Relaxed structures: OsSi

One point defect at a time was put into OsSi: Si vacancy; Os vacancy. The perfect cell has 32 atoms. Its lattice was held, and the atoms relaxed.

A neutral Si vacancy in OsSi (P213), 32-atom cell, spin-polarized, relaxed in PBEsol (VASP):
{"group": "R3", "cell": {"a": 13.432, "c": 8.225}, "sites": [["Os", "3a", 0, 0, 0.1135], ["Os", "9b", 0.0042, 0.1206, 0.6262], ["Os", "9b", 0.0384, 0.7045, 0.9545], ["Os", "9b", 0.0437, 0.2109, 0.9583], ["Os", "9b", 0.1639, 0.3337, 0.4555], ["Os", "9b", 0.1701, 0.4578, 0.9593], ["Si", "9b", 0, 0.5022, 0.4112], ["Si", "9b", 0.0525, 0.8641, 0.2052], ["Si", "9b", 0.0573, 0.3586, 0.1991], ["Si", "9b", 0.1381, 0.1116, 0.8666], ["Si", "9b", 0.1465, 0.6939, 0.1885]]}

A neutral Os vacancy in OsSi (P213), 32-atom cell, relaxed in PBEsol (VASP):
{"group": "R3", "cell": {"a": 13.432, "c": 8.225}, "sites": [["Os", "9b", 0.0003, 0.4974, 0.6245], ["Os", "9b", 0.0011, 0.124, 0.1259], ["Os", "9b", 0.0412, 0.7056, 0.456], ["Os", "9b", 0.0437, 0.209, 0.4577], ["Os", "9b", 0.1768, 0.4666, 0.4639], ["Si", "3a", 0, 0, 0.8892], ["Si", "9b", 0.045, 0.8658, 0.6942], ["Si", "9b", 0.0552, 0.3543, 0.6962], ["Si", "9b", 0.1364, 0.1097, 0.3669], ["Si", "9b", 0.1414, 0.6944, 0.6967], ["Si", "9b", 0.168, 0.3365, 0.2469]]}
